Monoclinic Al7GaC2O8 from first principles

Al7GaC2O8 was modelled from Al4CO4 (Cmc21) by replacing 12.5% of the Al by Ga in an ordered pattern.

Our DFT code relaxed the cell in r2SCAN, with our DFT code's soft PAW datasets, plane waves to 500 eV, Gaussian smearing of 0.02 eV. That geometry also served for the hybrid HSE06 (VASP). A copy was also relaxed with PBEsol (our DFT code).

Computing times, on virtual CPUs of a shared AMD EPYC server
Method | k-points | One run
r2SCAN (our DFT code) | 4×4×2 | 40 s on 1 CPU
PBEsol (our DFT code) | 4×4×2 | 31 s on 1 CPU
r2SCAN+D4 (our DFT code) | 4×4×2 | 30 s on 1 CPU
HISS (our DFT code) | 2×2×1 | 32 s on 1 CPU
HSE06 (VASP) | 2×2×1 | not given
One run is the wall time to compute the 18-atom cell from scratch, at fixed geometry with those k-points, plus any analysis of its bands, orbitals and charges, which differs between methods.

The formation energy's elemental references include diamond-cubic C.

The crystal is monoclinic (Cm). Its primitive cell in extended XYZ format, in Å:
18
Lattice="2.8787 -4.289 0.0059 2.8787 4.289 -0.0059 0 -0.0125 9.1266" pbc="T T T"
C 2.879 -2.586 6.211
C 2.879 2.618 1.584
O 2.879 -2.63 3.081
O 2.879 2.61 7.716
O 2.879 -0.493 1.832
O 2.879 0.503 6.399
O 1.413 0.548 8.821
O 4.324 -0.619 4.257
O 4.345 0.548 8.821
O 1.434 -0.619 4.257
Ga 2.879 -3.741 4.641
Al 2.879 3.767 0.007
Al 2.879 -0.865 5.304
Al 2.879 0.873 0.746
Al 4.192 -1.417 2.64
Al 1.572 1.404 7.236
Al 1.565 -1.417 2.64
Al 4.185 1.404 7.236

Property | r2SCAN | HSE06 | PBEsol
Band gap (eV) | 4.12 | 5.02 | 3.57
Formation energy (eV/atom) | −2.398 | n/a | −2.177
Volume per atom (Å³) | 12.52 | n/a | 12.62
Mean static permittivity | 6.1 | n/a | 6.5
Bulk modulus (GPa) | n/a | n/a | 126

In r2SCAN the gap is indirect; the valence edge is mainly C p and O p.

At 0 K, r2SCAN finds no imaginary vibration at the zone centre.